Relaxed structures: TiCu

Films of TiCu with (100) faces were cut to different thicknesses. Each has the bulk's composition, and bare surfaces. The in-plane lattice was held at the bulk's, and all atoms relaxed.

The (100) surface of TiCu (P4/nmm), 10.9 Å film, relaxed in PBE (GPAW):
14
Lattice="3.1268 0 0 0 5.9244 0 0 0 22.3693" pbc="T T F"
Cu 1.563 0.737 6.535
Ti 1.563 3.718 6.565
Cu 0 5.265 7.973
Ti 0 2.112 8.069
Cu 1.563 0.646 9.633
Ti 1.563 3.834 9.618
Ti 0 2.119 11.185
Cu 0 5.27 11.185
Cu 1.563 0.646 12.737
Ti 1.563 3.834 12.752
Ti 0 2.112 14.301
Cu 0 5.265 14.397
Cu 1.563 0.737 15.835
Ti 1.563 3.718 15.804
